Crystal record: Mg8NiRh3 (C2/m)

Mg8NiRh3 was derived from Mg2Rh (I4/mmm) by replacing 25% of the Rh by Ni in an ordered pattern.

How was it computed?
r2SCAN: meta-GGA DFT, gave the structure
PBEsol: plane-wave DFT, relaxed for itself
SevenNet-l3i5: machine-learned potential, relaxed for itself

Computing times, on virtual CPUs of a shared AMD EPYC server
Method | k-points | One run
r2SCAN | 7×6×6 | 1.9 min on 1 CPU
PBEsol | 7×6×6 | 66 s on 1 CPU
r2SCAN+rVV10 | 7×6×6 | 66 s on 1 CPU
SevenNet-l3i5 | n/a | under 1 s on 1 CPU
One run is the wall time to compute the 12-atom cell from scratch, at fixed geometry with those k-points, plus any analysis of its bands, orbitals and charges, which differs between methods.

The properties listed below are for a state with no moment on Ni. The density of states is a broadened average over interpolated bands, and can be 20% or more from the value at the Fermi level itself.

Where are the atoms?
data_Mg8NiRh3
_symmetry_space_group_name_H-M 'C2/m'
_symmetry_Int_Tables_number 12
_cell_length_a 8.869
_cell_length_b 8.865
_cell_length_c 5.599
_cell_angle_alpha 90
_cell_angle_beta 113.22
_cell_angle_gamma 90
loop_
_atom_site_label
_atom_site_fract_x
_atom_site_fract_y
_atom_site_fract_z
Mg1 0.0712 0.2497 0.2852
Mg2 0.3211 0 0.286
Mg3 0.1793 0 0.7186
Ni1 0 0 0
Rh1 0.25 0.25 0
Rh2 0 0.5 0

What does the calculation predict?
Property | r2SCAN | PBEsol | SevenNet-l3i5
Formation energy (eV/atom) | −0.344 | −0.300 | −0.353
Volume per atom (Å³) | 16.86 | 16.78 | 17.03
Bulk modulus (GPa) | n/a | 66 | 69
Density of states within 0.4 eV of E_F (states/eV per atom) | 0.32 | 0.35 | n/a
Shear modulus (GPa) | n/a | 43 | 27
Debye temperature from elasticity (K) | n/a | 394 | 314

It has no band gap in r2SCAN, and the states at the Fermi level are mainly Mg p, Mg s and Rh d.

What is known of its stability?
At 0 K, r2SCAN finds no imaginary vibration at the zone centre. Its r2SCAN energy of mixing from Mg2Rh and Mg2Ni in the I4/mmm structure is −5 meV/atom.